Relaxed structures: VTiCN

One point defect at a time was put into VTiCN: N vacancy; H interstitial. The perfect cell has 28 atoms. Its lattice was held, and the atoms relaxed.

A neutral N vacancy in VTiCN (R3m), 28-atom cell, relaxed in PBEsol (VASP):
{"group": "R3", "cell": {"a": 7.792, "c": 14.498}, "sites": [["C", "3a", 0, 0, 0.2479], ["C", "9b", 0.0466, 0.8108, 0.9123], ["C", "9b", 0.1431, 0.4288, 0.2487], ["N", "9b", 0.0498, 0.8092, 0.4182], ["N", "9b", 0.1424, 0.4259, 0.7515], ["Ti", "3a", 0, 0, 0.9984], ["Ti", "9b", 0.0466, 0.7996, 0.6635], ["Ti", "9b", 0.1416, 0.4296, 0.0006], ["V", "3a", 0, 0, 0.5014], ["V", "9b", 0.0457, 0.8111, 0.1679], ["V", "9b", 0.128, 0.4136, 0.5043]]}

A neutral H interstitial in VTiCN (R3m), 28-atom cell, relaxed in PBEsol (VASP):
29
Lattice="3.4009 2.9453 4.8328 -4.2511 1.4726 4.8328 0.8502 -4.4179 4.8328" pbc="T T T"
N 0.029 -0.023 3.596
Ti 0.848 1.472 4.739
Ti 0.883 -1.524 4.831
Ti -1.704 -0.026 4.842
Ti -4.234 1.457 4.832
C -0.842 -1.522 6.043
C -3.361 -0.025 6.047
C 1.715 -2.973 6.059
C 1.73 -0.042 6.08
C -0.821 1.434 6.069
C 1.719 2.905 6.058
H 1.19 0.88 6.53
V 0.012 -2.984 7.193
V -2.537 -1.52 7.209
V 2.588 -1.55 7.196
V -2.531 1.468 7.19
V 2.733 1.525 7.247
V -0.002 2.961 7.205
V -0.134 -0.135 7.259
N -1.678 -2.978 8.421
N 0.849 -1.502 8.415
N -1.704 -0.032 8.442
N 3.422 -0.036 8.417
N 0.871 1.445 8.418
N -1.669 2.913 8.423
Ti -0.837 -1.515 9.677
Ti 1.715 -0.012 9.657
Ti -0.812 1.443 9.666
C 0.013 -0.03 10.88
